Crystal record: Ru6Rh6CuNi3 (Fmm2)

Ru6Rh6CuNi3 was derived from Ru3Co3Cu2 (Pmm2; itself made from Co by substitution) by replacing 75% of the Cu by Ni in an ordered pattern, then replacing Co by Rh.

We optimised the atoms and lattice with plane-wave r2SCAN, keeping the symmetry. For comparison we relaxed it with the machine-learned potential SevenNet-l3i5.

Computing times, on virtual CPUs of a shared AMD EPYC server
Method | k-points | One run
r2SCAN | 6×6×6 | 3.6 min on 1 CPU
r2SCAN+rVV10 | 6×6×6 | 89 s on 2 CPUs
SevenNet-l3i5 | n/a | under 1 s on 1 CPU
One run is the wall time to compute the 16-atom cell from scratch, at fixed geometry with those k-points, plus any analysis of its bands, orbitals and charges, which differs between methods.

The properties listed below are for a state with no moment on Ni. The density of states is a broadened average over interpolated bands, and can be 20% or more from the value at the Fermi level itself.

The crystal is orthorhombic (Fmm2). Its primitive cell in POSCAR format:
Ru6Rh6CuNi3
1.0
-4.236 0 -4.6304
4.236 0 -4.6304
4.236 -5.2869 0
Rh Cu Ni Ru
6 1 3 6
Direct
0.2094 0.9534 0.255
0.7084 0.4544 0.255
0.4544 0.7084 0.745
0.9534 0.2094 0.745
0.4238 0.9215 0.0022
0.9215 0.4238 0.9978
0.1699 0.1699 0.5
0.6719 0.6719 0.5
0.833 0.833 0
0.333 0.333 0
0.2894 0.5462 0.2432
0.7872 0.0435 0.2437
0.5799 0.075 0.5
0.075 0.5799 0.5
0.5462 0.2894 0.7568
0.0435 0.7872 0.7563

Property | Method and value
Formation energy (eV/atom) | r2SCAN gives 0.098, SevenNet-l3i5 gives 0.066
Volume per atom (Å³) | r2SCAN gives 12.96, SevenNet-l3i5 gives 13.43
Bulk modulus (GPa) | SevenNet-l3i5 gives 255
Density of states within 0.4 eV of E_F (states/eV per atom) | r2SCAN gives 1.27

It has no band gap in r2SCAN, and the states at the Fermi level are mainly Ru d and Rh d. The hybrid HSE06 in a DFT program has no result, as its electronic state failed the program's own checks.

At 0 K, SevenNet-l3i5 finds no imaginary vibration at the zone centre. In r2SCAN it is unstable against its elements.